Relaxed structures: BaFe2P2O8

In BaFe2P2O8, a fraction x of the Fe atoms was replaced by Ni. Every composition used one cell of 13 atoms with 2 of these sites, and the atoms and the lattice relaxed.

BaFe2P2O8 (R-3), spin-polarized, relaxed in PBEsol (Quantum ESPRESSO):
{"group": "R-3", "cell": {"a": 4.82, "c": 23.497}, "sites": [["Ba", "3a", 0, 0, 0], ["Fe", "6c", 0, 0, 0.169], ["O", "6c", 0, 0, 0.3596], ["O", "18f", 0.0099, 0.699, 0.5535], ["P", "6c", 0, 0, 0.4245]]}

BaFeNiP2O8 (R3), spin-polarized, relaxed in PBEsol (Quantum ESPRESSO):
{"group": "R3", "cell": {"a": 4.803, "c": 23.488}, "sites": [["Ba", "3a", 0, 0, 0.9981], ["Fe", "3a", 0, 0, 0.169], ["Ni", "3a", 0, 0, 0.8291], ["O", "3a", 0, 0, 0.3604], ["O", "3a", 0, 0, 0.6402], ["O", "9b", 0.0054, 0.6947, 0.5537], ["O", "9b", 0.0325, 0.3526, 0.1139], ["P", "3a", 0, 0, 0.4253], ["P", "3a", 0, 0, 0.5752]]}

BaNi2P2O8 (R-3), spin-polarized, relaxed in r2SCAN (VASP):
{"group": "R-3", "cell": {"a": 4.792, "c": 23.362}, "sites": [["Ba", "3a", 0, 0, 0], ["Ni", "6c", 0, 0, 0.1687], ["O", "6c", 0, 0, 0.3621], ["O", "18f", 0.0086, 0.6969, 0.5517], ["P", "6c", 0, 0, 0.4269]]}

BaNi2P2O8 (R-3), spin-polarized, relaxed in PBEsol (Quantum ESPRESSO):
{"group": "R-3", "cell": {"a": 4.776, "c": 23.359}, "sites": [["Ba", "3a", 0, 0, 0], ["Ni", "6c", 0, 0, 0.1686], ["O", "6c", 0, 0, 0.3617], ["O", "18f", 0.0085, 0.3159, 0.5518], ["P", "6c", 0, 0, 0.427]]}
